Crystal record: Ba3Fe2PbO9 (P-3m1)

Ba3Fe2PbO9 was built from Sr3Fe2SnO9 (P-3m1) by replacing Sr by Ba, then replacing Sn by Pb.

r2SCAN: meta-GGA DFT (our DFT code), gave the structure
PBEsol: plane-wave DFT (our DFT code), relaxed for itself
PBEsol+SOC: plane-wave DFT (VASP), at the r2SCAN geometry

Computing times, on virtual CPUs of a shared AMD EPYC server
Method | k-points | One run
r2SCAN (our DFT code) | 6×6×5 | 2.3 min on 1 CPU
r2SCAN (VASP) | 6×6×5 | not given
PBEsol (our DFT code) | 6×6×5 | 79 s on 1 CPU
PBEsol+SOC (VASP) | 6×6×5 | not given
HLE17 (VASP) | 6×6×5 | not given
r2SCAN (our DFT code, second run) | 6×6×5 | 62 s on 1 CPU
HSE06 (our DFT code) | 6×6×5 | 58 s on 12 CPUs
M06-SX (VASP) | 4×4×3 | not given
PBEsol+DMFT (w2dynamics) | 8×8×6 | not given
One run is the wall time to compute the 15-atom cell from scratch, at fixed geometry with those k-points, plus any analysis of its bands, orbitals and charges, which differs between methods. DMFT's k-points and times are for primitive cells, which can have fewer atoms, and one run covers its bands and all the iterations of its loop.

r2SCAN tends to overstate a metal's moments. The density of states is a broadened average over interpolated bands, and can be 20% or more from the value at the Fermi level itself. Bulk Ba3Fe2PbO9 was computed with parallel spins. At its relaxed geometry under PBEsol, one antiparallel start ends about 30 meV per magnetic atom lower, so the moment, gap and stability given are not the ground state's.

Property | Method and value
Formation energy (eV/atom) | r2SCAN gives −2.086, PBEsol gives −1.913
Spin moment per atom (μB) | r2SCAN gives 0.53, PBEsol gives 0.49, PBEsol+SOC gives 0.52
Volume per atom (Å³) | r2SCAN gives 13.29, PBEsol gives 13.07
Density of states within 0.4 eV of E_F (states/eV per atom) | r2SCAN gives 0.11, PBEsol gives 0.29, PBEsol+SOC gives 0.26
Highest phonon at Γ (cm⁻¹) | PBEsol gives 511

It has no band gap in r2SCAN, and the states at the Fermi level are mainly O p and Fe d. It has none in HSE06 either. Dynamical mean-field theory (PBEsol+DMFT in w2dynamics; U = 7.2 eV and J = 0.82 eV on Fe d; a static U of 8 eV on O p) describes the paramagnet at 600 K. Such results depend on U and J, and some true Mott insulators stay metals. The paramagnet is a bad metal, in which d electrons of Fe scatter too strongly to form quasiparticles, so it has no mass enhancement. It has unscreened d moments of up to 3.8 μB.

At 0 K, PBEsol finds it unstable in this magnetic order.

data_Ba3Fe2PbO9
_symmetry_space_group_name_H-M 'P-3m1'
_symmetry_Int_Tables_number 164
_cell_length_a 5.724
_cell_length_b 5.724
_cell_length_c 7.029
_cell_angle_alpha 90
_cell_angle_beta 90
_cell_angle_gamma 120
loop_
_atom_site_label
_atom_site_fract_x
_atom_site_fract_y
_atom_site_fract_z
O1 0 0.5 0
O2 0.3515 0.1757 0.3189
Fe1 0.6667 0.3333 0.1583
Ba1 0 0 0
Ba2 0.3333 0.6667 0.3261
Pb1 0 0 0.5